Relaxed structures: Sn2Ge3SiN8

Biaxial strain was applied to Sn2Ge3SiN8 in the (001) plane. Positive strain is tensile. Indices refer to the conventional cell of the ordered crystal (C2). On the tetragonal axes of the simpler crystal in which Si and Ge aren't told apart, (001) is of the type {101}. The atoms and the rest of the lattice relaxed, so that the only stress is the imposed one.

Sn2Ge3SiN8 (C2), +1.2% biaxial strain in the (001) plane, relaxed in PBE (VASP):
{"group": "C2", "cell": {"a": 9.957, "b": 7.041, "c": 7.072, "beta": 134.39}, "sites": [["Ge", "2b", 0, 0.6074, 0.5], ["Ge", "4c", 0.25, 0.2468, 0.603], ["N", "4c", 0.0283, 0.7624, 0.3165], ["N", "4c", 0.0301, 0.2459, 0.2329], ["N", "4c", 0.2075, 0.5318, 0.1989], ["N", "4c", 0.2181, 0.4605, 0.7245], ["Si", "2a", 0, 0.3917, 0], ["Sn", "4c", 0.1302, 0.003, 0.8819]]}

Sn2Ge3SiN8 (C2), +2.4% biaxial strain in the (001) plane, relaxed in PBE (VASP):
{"group": "C2", "cell": {"a": 9.882, "b": 7.124, "c": 7.09, "beta": 133.84}, "sites": [["Ge", "2b", 0, 0.6086, 0.5], ["Ge", "4c", 0.2482, 0.2463, 0.6025], ["N", "4c", 0.0293, 0.7637, 0.3182], ["N", "4c", 0.0311, 0.2447, 0.2321], ["N", "4c", 0.2068, 0.5332, 0.1965], ["N", "4c", 0.2167, 0.4596, 0.7233], ["Si", "2a", 0, 0.3922, 0], ["Sn", "4c", 0.1289, 0.0021, 0.8834]]}

Sn2Ge3SiN8 (C2), +3.6% biaxial strain in the (001) plane, relaxed in PBE (VASP):
{"group": "C2", "cell": {"a": 9.808, "b": 7.208, "c": 7.11, "beta": 133.31}, "sites": [["Ge", "2b", 0, 0.6097, 0.5], ["Ge", "4c", 0.2466, 0.246, 0.6022], ["N", "4c", 0.03, 0.7647, 0.3193], ["N", "4c", 0.0321, 0.2436, 0.2313], ["N", "4c", 0.2062, 0.5344, 0.1945], ["N", "4c", 0.2155, 0.4588, 0.7224], ["Si", "2a", 0, 0.3925, 0], ["Sn", "4c", 0.1277, 0.0015, 0.8848]]}

Sn2Ge3SiN8 (C2), +3.6% biaxial strain in the (001) plane, other dimensions held, relaxed in PBE (VASP):
{"group": "C2", "cell": {"a": 10.034, "b": 7.208, "c": 7.183, "beta": 133.92}, "sites": [["Ge", "2b", 0, 0.609, 0.5], ["Ge", "4c", 0.2489, 0.2469, 0.604], ["N", "4c", 0.0325, 0.7663, 0.3237], ["N", "4c", 0.0339, 0.2423, 0.2325], ["N", "4c", 0.2039, 0.5349, 0.1911], ["N", "4c", 0.2137, 0.4572, 0.7238], ["Si", "2a", 0, 0.3912, 0], ["Sn", "4c", 0.1289, 0.0023, 0.8826]]}
